Relaxed structures: CdZnSSe

In CdZnSSe, one S atom in 8 was replaced by P or Te. All runs used one cell of 32 atoms, in which the atoms and the lattice relaxed.

CdZnSSe (P-4m2), relaxed in r2SCAN (VASP):
{"group": "P-4m2", "cell": {"a": 4.056, "c": 11.651}, "sites": [["Cd", "2e", 0, 0, 0.2371], ["S", "2g", 0, 0.5, 0.1057], ["Se", "2g", 0, 0.5, 0.619], ["Zn", "1b", 0.5, 0.5, 0], ["Zn", "1c", 0.5, 0.5, 0.5]]}

CdZnSSe (P-4m2), relaxed in PBEsol (GPAW):
{"group": "P-4m2", "cell": {"a": 4.026, "c": 11.528}, "sites": [["Cd", "2f", 0.5, 0.5, 0.2368], ["S", "2g", 0, 0.5, 0.8937], ["Se", "2g", 0, 0.5, 0.3803], ["Zn", "1a", 0, 0, 0], ["Zn", "1d", 0, 0, 0.5]]}

CdZnSSe (P-4m2), relaxed in SG4 (VASP):
{"group": "P-4m2", "cell": {"a": 4.031, "c": 11.551}, "sites": [["Cd", "2f", 0.5, 0.5, 0.2366], ["S", "2g", 0, 0.5, 0.8944], ["Se", "2g", 0, 0.5, 0.3807], ["Zn", "1a", 0, 0, 0], ["Zn", "1d", 0, 0, 0.5]]}

P substituting for S in CdZnSSe (P-4m2), 1 in 8, relaxed in r2SCAN (VASP):
32
Lattice="0 8.0453 0 -8.0834 0 0 4.0417 4.0226 11.7841" pbc="T T T"
Zn -6.098 2.011 0.006
Zn -1.985 2.011 0.006
Zn -6.066 6.034 0.007
Zn -2.018 6.034 0.007
S -4.042 2.011 1.217
P 0 2.011 1.217
S -4.042 6.034 1.253
S 0 6.034 1.281
Cd 0 3.949 2.803
Cd -4.042 4.003 2.779
Cd -4.042 8.064 2.779
Cd 0 8.119 2.803
Se -6.051 4.037 4.499
Se -2.032 4.037 4.499
Se -6.051 8.031 4.499
Se -2.032 8.031 4.499
Zn -6.047 2.011 5.882
Zn -2.037 2.011 5.882
Zn -6.045 6.034 5.919
Zn -2.038 6.034 5.919
Se -4.042 6.034 7.329
Se 0 6.034 7.289
Se -4.042 10.057 7.296
Se 0 10.057 7.251
Cd -4.042 4.009 9.019
Cd 0 4.003 8.971
Cd -4.042 8.059 9.019
Cd 0 8.065 8.971
S -2.002 4.005 10.519
S 2.002 4.005 10.519
S -2.002 8.063 10.519
S 2.002 8.063 10.519

P substituting for S in CdZnSSe (P-4m2), 1 in 8, relaxed in PBEsol (GPAW):
32
Lattice="0 7.9838 0 -8.023 0 0 4.0115 3.9919 11.6683" pbc="T T T"
Zn -6.048 1.996 0.012
Zn -1.975 1.996 0.012
Zn -6.024 5.988 0.007
Zn -1.999 5.988 0.007
S -4.011 1.996 1.216
P 0 1.996 1.215
S -4.011 5.988 1.243
S 0 5.988 1.276
Cd -4.011 3.977 2.75
Cd -4.011 7.998 2.75
Cd 0 3.924 2.77
Cd 0 8.051 2.77
Se -6.007 4.01 4.444
Se -2.016 4.01 4.444
Se -6.007 7.965 4.444
Se -2.016 7.965 4.444
Zn -6 1.996 5.815
Zn -2.023 1.996 5.815
Zn -6.004 5.988 5.866
Zn -2.019 5.988 5.866
Se 0 5.988 7.233
Se -4.011 9.98 7.228
Se 0 9.98 7.18
Se -4.011 5.988 7.267
Cd -4.011 3.977 8.934
Cd 0 3.965 8.887
Cd -4.011 7.999 8.934
Cd 0 8.011 8.887
S -1.987 3.975 10.41
S 1.987 3.975 10.41
S -1.987 8.001 10.41
S 1.987 8.001 10.41

P substituting for S in CdZnSSe (P-4m2), 1 in 8, relaxed in SG4 (VASP):
32
Lattice="0 7.986 0 -8.0299 0 0 4.0149 3.993 11.6982" pbc="T T T"
Zn -6.051 1.996 0.01
Zn -1.979 1.996 0.01
Zn -6.031 5.989 0.01
Zn -1.999 5.989 0.01
S -4.015 1.996 1.21
P 0 1.996 1.205
S -4.015 5.989 1.239
S 0 5.989 1.274
Cd 0 3.92 2.775
Cd -4.015 3.977 2.752
Cd -4.015 8.002 2.752
Cd 0 8.059 2.775
Se -6.012 4.011 4.459
Se -2.018 4.011 4.459
Se -6.012 7.968 4.459
Se -2.018 7.968 4.459
Zn -6.003 1.996 5.83
Zn -2.027 1.996 5.83
Zn -6.01 5.989 5.882
Zn -2.02 5.989 5.882
Se 0 5.989 7.248
Se -4.015 9.982 7.245
Se 0 9.982 7.191
Se -4.015 5.989 7.281
Cd 0 3.964 8.912
Cd 0 8.015 8.912
Cd -4.015 3.979 8.963
Cd -4.015 8 8.963
S -1.987 3.975 10.444
S 1.987 3.975 10.444
S -1.987 8.003 10.444
S 1.987 8.003 10.444

Te substituting for S in CdZnSSe (P-4m2), 1 in 8, relaxed in r2SCAN (VASP):
32
Lattice="0 8.1608 0 -8.1916 0 0 4.0958 4.0804 11.7295" pbc="T T T"
S -4.096 2.04 1.237
S -4.096 6.121 1.23
S 0 6.121 1.216
Te 0 2.04 1.29
Cd -4.096 4.091 2.766
Cd -4.096 8.15 2.766
Cd 0 4.245 2.946
Cd 0 7.996 2.946
Se -6.088 4.111 4.512
Se -2.103 4.111 4.512
Se -6.088 8.13 4.512
Se -2.103 8.13 4.512
Zn -6.117 2.04 5.854
Zn -2.074 2.04 5.854
Zn -6.098 6.121 5.927
Zn -2.093 6.121 5.927
Se 0 6.121 7.243
Se 0 10.201 7.173
Se -4.096 6.121 7.344
Se -4.096 10.201 7.268
Cd 0 4.043 8.869
Cd 0 8.198 8.869
Cd -4.096 4.058 8.979
Cd -4.096 8.183 8.979
S -2.005 4.05 10.435
S 2.005 4.05 10.435
S -2.005 8.191 10.435
S 2.005 8.191 10.435
Zn -1.904 6.121 11.61
Zn 1.904 6.121 11.61
Zn -2.038 10.201 11.72
Zn 2.038 10.201 11.72

Te substituting for S in CdZnSSe (P-4m2), 1 in 8, relaxed in PBEsol (GPAW):
32
Lattice="0 8.0996 0 -8.1278 0 0 4.0639 4.0498 11.6076" pbc="T T T"
S -4.064 2.025 1.232
S -4.064 6.075 1.226
S 0 6.075 1.212
Te 0 2.025 1.277
Cd -4.064 4.059 2.734
Cd -4.064 8.09 2.734
Cd 0 4.211 2.91
Cd 0 7.939 2.91
Se -6.041 4.083 4.457
Se -2.087 4.083 4.457
Se -6.041 8.066 4.457
Se -2.087 8.066 4.457
Zn -6.07 2.025 5.785
Zn -2.057 2.025 5.785
Zn -6.053 6.075 5.872
Zn -2.075 6.075 5.872
Se 0 10.124 7.102
Se 0 6.075 7.182
Se -4.064 10.124 7.196
Se -4.064 6.075 7.28
Cd 0 4.009 8.782
Cd 0 8.141 8.782
Cd -4.064 4.024 8.888
Cd -4.064 8.125 8.888
S -1.991 4.018 10.322
S 1.991 4.018 10.322
S -1.991 8.132 10.322
S 1.991 8.132 10.322
Zn -1.89 6.075 11.483
Zn 1.89 6.075 11.483
Zn -2.021 10.124 11.603
Zn 2.021 10.124 11.603

Te substituting for S in CdZnSSe (P-4m2), 1 in 8, relaxed in SG4 (VASP):
32
Lattice="0 8.1066 0 -8.1384 0 0 4.0692 4.0533 11.6305" pbc="T T T"
S -4.069 2.027 1.227
S -4.069 6.08 1.22
S 0 6.08 1.206
Te 0 2.027 1.275
Cd -4.069 4.063 2.734
Cd -4.069 8.097 2.734
Cd 0 4.219 2.92
Cd 0 7.941 2.92
Se -6.046 4.088 4.47
Se -2.093 4.088 4.47
Se -6.046 8.072 4.47
Se -2.093 8.072 4.47
Zn -6.077 2.027 5.795
Zn -2.062 2.027 5.795
Zn -6.059 6.08 5.886
Zn -2.08 6.08 5.886
Se 0 10.133 7.107
Se 0 6.08 7.192
Se -4.069 10.133 7.207
Se -4.069 6.08 7.294
Cd 0 4.01 8.799
Cd 0 8.15 8.799
Cd -4.069 4.026 8.911
Cd -4.069 8.134 8.911
S -1.992 4.02 10.348
S 1.992 4.02 10.348
S -1.992 8.14 10.348
S 1.992 8.14 10.348
Zn -1.889 6.08 11.502
Zn 1.889 6.08 11.502
Zn -2.025 10.133 11.627
Zn 2.025 10.133 11.627
